Computed properties of In6Ga2P6AsSb (Cm)

In6Ga2P6AsSb was modelled from In8P6AsSb (Cm; itself made from InP by substitution) by replacing 25% of the In by Ga in an ordered pattern.

Method
The geometry is from PBE (VASP, 450 eV cutoff) under symmetry constraints. Values from the machine-learned potential MACE-MPA-0 follow a separate relaxation.

Computing times, on virtual CPUs of a shared server
Method | k-points | One run
PBE (VASP) | 6×3×6 | 4.2 min on 8 CPUs
MACE-MPA-0 | n/a | under 1 s on 1 CPU
One run is the wall time to compute the 16-atom cell from scratch, at fixed geometry with those k-points, plus any analysis of its bands, orbitals and charges, which differs between methods.

The formation energy's elemental references include orthorhombic P.

Structure
The crystal is monoclinic (Cm). Its primitive cell in POSCAR format:
In6Ga2P6AsSb
1.0
0 4.2175 0
7.3035 0 0.0101
-1.2442 -2.1087 -13.7414
P As Ga In Sb
6 1 2 6 1
Direct
0.4011 0.4644 0.8022
0.7802 0.6114 0.5603
0.1632 0.7137 0.3265
0.9095 0.9749 0.819
0.2802 0.0755 0.5603
0.0278 0.334 0.0556
0.6583 0.2229 0.3166
0.9968 0.0189 0.9937
0.2511 0.7477 0.5022
0.3739 0.1175 0.7478
0.7545 0.2554 0.509
0.1227 0.3784 0.2455
0.4942 0.4813 0.9884
0.8746 0.633 0.7491
0.6323 0.8683 0.2645
0.5297 0.8527 0.0593

Properties
Method | Formation energy (eV/atom) | Volume per atom (Å³) | Bulk modulus (GPa)
PBE | −0.228 | 26.45 | n/a
MACE-MPA-0 | −0.238 | 26.57 | 63

It has no band gap in PBE. The tight-binding model GFN1-xTB has no result, as it failed a test of convergence.

Stability
At 0 K, MACE-MPA-0 finds no imaginary vibration in a supercell of 32 atoms. Its PBE energy of mixing from In8P6AsSb and Ga8P6AsSb in the Cm structure is +6 meV/atom.